Trigonal AuAgTl6 from first principles

The starting structure is that of AgGa3 (Fm-3m), with half of the Ag replaced by Au and Ga replaced by Tl in one ordered arrangement.

PBE: plane-wave DFT (VASP), gave the structure
PET-OMAD-S: machine-learned potential, relaxed for itself

Computing times, on virtual CPUs of a shared server
Method | k-points | One run
PBE (VASP) | 7×7×7 | 5.2 min on 1 CPU
r2SCAN (VASP) | 7×7×7 | 4.2 min on 6 CPUs
PET-OMAD-S | n/a | under 1 s on 1 CPU
One run is the wall time to compute the 8-atom cell from scratch, at fixed geometry with those k-points, plus any analysis of its bands, orbitals and charges, which differs between methods.

A machine-learned potential finds that this structure, once disturbed, distorts and gains at least 23 meV per atom. The density of states is a broadened average over interpolated bands, and can be 20% or more from the value at the Fermi level itself.

{"space_group": "R-3m (No. 166, hexagonal axes)", "abc_angstrom": [5.482, 5.482, 25.93], "angles": [90, 90, 120], "sites": [["Ag", "3a", 0, 0, 0], ["Au", "3b", 0, 0, 0.5], ["Tl", "6c", 0, 0, 0.386], ["Tl", "6c", 0, 0, 0.1305], ["Tl", "6c", 0, 0, 0.2627]]}

At 0 K, PET-OMAD-S finds a vibration that is very soft or unstable. In PBE it is unstable against its elements.

Property | Method and value
Formation energy (eV/atom) | PBE gives 0.094, PET-OMAD-S gives 0.106
Volume per atom (Å³) | PBE gives 28.12, PET-OMAD-S gives 25.18
Density of states at E_F (states/eV per atom) | PBE gives 0.45

It has no band gap in PBE. With 10×10×10 k-points in place of 7×7×7, PBE gives a density of states at E_F of 0.50 states/eV per atom.